Crystal record: Ca5InGa2 (I4/mcm)

The starting structure is a calculated one from the Alexandria database (agm005927137).

We optimised the atoms and lattice with plane-wave r2SCAN in our DFT code, keeping the symmetry. For comparison we relaxed it with PBEsol (our DFT code), the machine-learned potential PET-MAD-S 1.6 and the hybrid HSE06 (our DFT code).

Computing times, on virtual CPUs of a shared AMD EPYC server
Method | k-points | One run
r2SCAN (our DFT code) | 5×5×5 | 2.2 min on 1 CPU
r2SCAN (VASP) | 5×5×5 | not given
PBEsol (our DFT code) | 5×5×5 | 2 min on 1 CPU
r2SCAN+D3(BJ) (our DFT code) | 5×5×5 | 72 s on 1 CPU
HSE06 (our DFT code) | 5×5×5 | 62 s on 16 CPUs
HSE12s (our DFT code) | 5×5×5 | 52 s on 16 CPUs
PET-MAD-S 1.6 | n/a | under 1 s on 1 CPU
One run is the wall time to compute the 16-atom cell from scratch, at fixed geometry with those k-points, plus any analysis of its bands, orbitals and charges, which differs between methods.

HSE06 tends to make a metal's bands too wide and its moments too large, so a GGA is often nearer to measurement. The density of states is a broadened average over interpolated bands, and can be 20% or more from the value at the Fermi level itself.

data_Ca5InGa2
_symmetry_space_group_name_H-M 'I4/mcm'
_symmetry_Int_Tables_number 140
_cell_length_a 8.06
_cell_length_b 8.06
_cell_length_c 14.979
_cell_angle_alpha 90
_cell_angle_beta 90
_cell_angle_gamma 90
loop_
_atom_site_label
_atom_site_fract_x
_atom_site_fract_y
_atom_site_fract_z
Ca1 0 0 0
Ca2 0.3203 0.1797 0.1396
Ga1 0.1081 0.3919 0
In1 0 0 0.25

At 0 K, PBEsol finds no imaginary vibration at the zone centre.

Formation energy (eV/atom): r2SCAN gives −0.481, PBEsol gives −0.418, PET-MAD-S 1.6 gives −0.476, HSE06 gives −0.417
Bulk modulus (GPa): PBEsol gives 32, PET-MAD-S 1.6 gives 30
Density of states within 0.4 eV of E_F (states/eV per atom): r2SCAN gives 0.70, PBEsol gives 0.84, HSE06 gives 0.53
Shear modulus (GPa): PBEsol gives 19, PET-MAD-S 1.6 gives 16